Computed properties of CaIn2Se4 (I-42m)

CaIn2Se4 was built from CdIn2Se4 (I-42m) by replacing Cd by Ca.

How was it computed?
Structure relaxed by PBE in the program GPAW. Also run on that structure: the hybrid HSE06@PBE (GPAW) and LAK (VASP). Relaxed separately: the machine-learned potential MACE-MPA-0.

Computing times, on virtual CPUs of a shared server
Method | k-points | One run
PBE (GPAW) | 6×6×6 | 4.7 min on 2 CPUs
LAK (VASP) | 6×6×6 | not given
HSE06@PBE (GPAW) | 3×3×3 | 3.2 min on 2 CPUs
MACE-MPA-0 | n/a | under 1 s on 1 CPU
One run is the wall time to compute the 7-atom cell from scratch, at fixed geometry with those k-points, plus any analysis of its bands, orbitals and charges, which differs between methods.

In PBE, the valence edge lies off the points of symmetry and was only roughly located, which at times puts the hole mass 10% or more off.

Where are the atoms?
The crystal is tetragonal (I-42m). Its primitive cell in extended XYZ format, in Å:
7
Lattice="-2.9314 2.9314 6.7037 2.9314 -2.9314 6.7037 2.9314 2.9314 -6.7037" pbc="T T T"
Se 1.321 1.321 1.743
Se 1.61 -1.61 4.961
Se 1.61 1.61 8.447
Se -1.61 1.61 4.961
Ca 0 0 6.704
In 0 2.931 3.352
In 2.931 0 3.352

Ca has 4 Se at 2.87 Å; In has 4 Se at 2.63 Å.

What does the calculation predict?
Property | Method and value
Band gap (eV) | PBE gives 1.05, HSE06@PBE gives 1.83, LAK gives 1.67
Formation energy (eV/atom) | PBE gives −0.887, MACE-MPA-0 gives −0.900
Volume per atom (Å³) | PBE gives 32.92, MACE-MPA-0 gives 32.89
Bulk modulus (GPa) | MACE-MPA-0 gives 24
Harmonic-mean electron mass (m_e) | PBE gives 0.186, LAK gives 0.211
Harmonic-mean hole mass (m_e) | PBE gives 1.49, LAK gives 1.50

In PBE the gap is indirect; the valence edge is mainly Se p.

What is known of its stability?
At 0 K, MACE-MPA-0 finds no imaginary vibration in a supercell of 56 atoms.